Computed properties of WMo4C5 (P-6m2)

The starting structure is that of MoC (P-6m2), with 1/5 of the Mo replaced by W in one ordered arrangement.

Our DFT code relaxed the cell in PBEsol, with our DFT code's soft PAW datasets, plane waves to 420 eV, Gaussian smearing of 0.1 eV. A copy was also relaxed with the machine-learned potential MACE-MPA-0 and r2SCAN (our DFT code).

Computing times, on virtual CPUs of a shared AMD EPYC server
Method | k-points | One run
PBEsol (our DFT code) | 13×13×3 | 30 s on 1 CPU
r2SCAN (our DFT code) | 13×13×3 | 38 s on 1 CPU
mBEEF (VASP) | 13×13×3 | not given
HSE06 (our DFT code) | 12×12×3 | 52 s on 6 CPUs
HISS (our DFT code) | 12×12×3 | 38 s on 6 CPUs
MACE-MPA-0 | n/a | under 1 s on 1 CPU
One run is the wall time to compute the 10-atom cell from scratch, at fixed geometry with those k-points, plus any analysis of its bands, orbitals and charges, which differs between methods.

The formation energy's elemental references include diamond-cubic C. The resistivity is only the part that phonons cause in a perfect, ordered crystal, by the Boltzmann equation with harmonic phonons and no thermal expansion. In tests, half of 74 compounds measured 1.1 to 2 times r2SCAN's value, or 1.2 to 2.1 times PBEsol's, in part from their defects. A quarter measured more, carbides often several times as much, and a few about a third less than was computed. Spin-orbit coupling is left out, and can matter with W: in tests with Ta, W, Re, Ir and Pt, leaving it out put the resistivity 4 to 36% low. The mean over directions is the inverse of the mean conductivity, and is near a polycrystal's value.

Hexagonal, P-6m2 (No. 187), with a = 2.892 Å, c = 14.056 Å
C 2g (0, 0, 0.1004), 2g (0, 0, 0.3003), 1b (0, 0, 1/2)
Mo 2i (2/3, 1/3, 0.2006), 2i (2/3, 1/3, 0.4002)
W 1e (2/3, 1/3, 0)

At 0 K, PBEsol finds no imaginary vibration in a supercell of 500 atoms.

Property | Method and value
Formation energy (eV/atom) | PBEsol gives −0.231, MACE-MPA-0 gives −0.097, r2SCAN gives −0.219
Volume per atom (Å³) | PBEsol gives 10.18, MACE-MPA-0 gives 10.27, r2SCAN gives 10.36
Resistivity from phonons at 300 K (mean over directions), in μΩ cm | PBEsol gives 8.4, r2SCAN gives 9.5
Bulk modulus (GPa) | PBEsol gives 380, MACE-MPA-0 gives 389

It has no band gap in PBEsol. It has none in HSE06 or HISS either.